Relaxed structures: NbW6

In NbW6, a fraction x of the Nb atoms was replaced by Ta. Every composition used one cell of 14 atoms with 2 of these sites, and the atoms and the lattice relaxed.

NbW6 (Fmmm), relaxed in r2SCAN (VASP):
{"group": "Fmmm", "cell": {"a": 3.182, "b": 4.504, "c": 31.655}, "sites": [["Nb", "4b", 0, 0, 0.5], ["W", "8i", 0, 0, 0.0737], ["W", "8i", 0, 0, 0.2146], ["W", "8i", 0, 0, 0.356]]}

TaNbW12 (Cmmm), relaxed in r2SCAN (VASP):
{"group": "Cmmm", "cell": {"a": 4.51, "b": 31.613, "c": 3.184}, "sites": [["Nb", "2d", 0, 0, 0.5], ["Ta", "2b", 0, 0.5, 0], ["W", "4i", 0, 0.0734, 0], ["W", "4i", 0, 0.2146, 0], ["W", "4i", 0, 0.3561, 0], ["W", "4j", 0, 0.1439, 0.5], ["W", "4j", 0, 0.2854, 0.5], ["W", "4j", 0, 0.4263, 0.5]]}

TaNbW12 (Cmmm), relaxed in PBE (VASP):
{"group": "Cmmm", "cell": {"a": 4.527, "b": 31.729, "c": 3.196}, "sites": [["Nb", "2d", 0, 0, 0.5], ["Ta", "2b", 0, 0.5, 0], ["W", "4i", 0, 0.0733, 0], ["W", "4i", 0, 0.2146, 0], ["W", "4i", 0, 0.3561, 0], ["W", "4j", 0, 0.1438, 0.5], ["W", "4j", 0, 0.2854, 0.5], ["W", "4j", 0, 0.4264, 0.5]]}
